Relaxed structures: CdS

In CdS, every Cd atom was replaced by Mn, Zn or Pb. Each began in the structure of CdS, and the atoms and the lattice relaxed within its symmetry.

CdS (P42/mnm), relaxed in PBEsol+D3(BJ) (SIESTA):
{"group": "P4_2/mnm", "cell": {"a": 6.918, "c": 4.163}, "sites": [["Cd", "4f", 0.18, 0.18, 0], ["S", "4g", 0.1855, 0.8145, 0]]}

MnS (P42/mnm), spin-polarized, not the ground state, relaxed in PBEsol (VASP):
{"group": "P4_2/mnm", "cell": {"a": 6.658, "c": 3.987}, "sites": [["Mn", "4f", 0.1745, 0.1745, 0], ["S", "4g", 0.1886, 0.8114, 0]]}

ZnS (P42/mnm), relaxed in PBEsol (VASP):
{"group": "P4_2/mnm", "cell": {"a": 6.523, "c": 3.811}, "sites": [["S", "4g", 0.1865, 0.8135, 0], ["Zn", "4f", 0.1748, 0.1748, 0]]}

ZnS (P42/mnm), relaxed in GAM (VASP):
{"group": "P4_2/mnm", "cell": {"a": 6.681, "c": 3.892}, "sites": [["S", "4g", 0.1862, 0.8138, 0], ["Zn", "4f", 0.1753, 0.1753, 0]]}

ZnS (P42/mnm), relaxed in r2SCAN (GPAW):
{"group": "P4_2/mnm", "cell": {"a": 6.536, "c": 3.827}, "sites": [["S", "4g", 0.1875, 0.8125, 0], ["Zn", "4f", 0.1743, 0.1743, 0]]}

ZnS (P42/mnm), relaxed in PBEsol+D3(BJ) (SIESTA):
{"group": "P4_2/mnm", "cell": {"a": 6.4, "c": 3.82}, "sites": [["S", "4g", 0.188, 0.812, 0], ["Zn", "4f", 0.176, 0.176, 0]]}

MnS (P42/mnm), held on the lattice of CdS, spin-polarized, relaxed in PBEsol (VASP):
{"group": "P4_2/mnm", "cell": {"a": 7.098, "c": 4.154}, "sites": [["Mn", "4f", 0.1745, 0.1745, 0], ["S", "4g", 0.183, 0.817, 0]]}
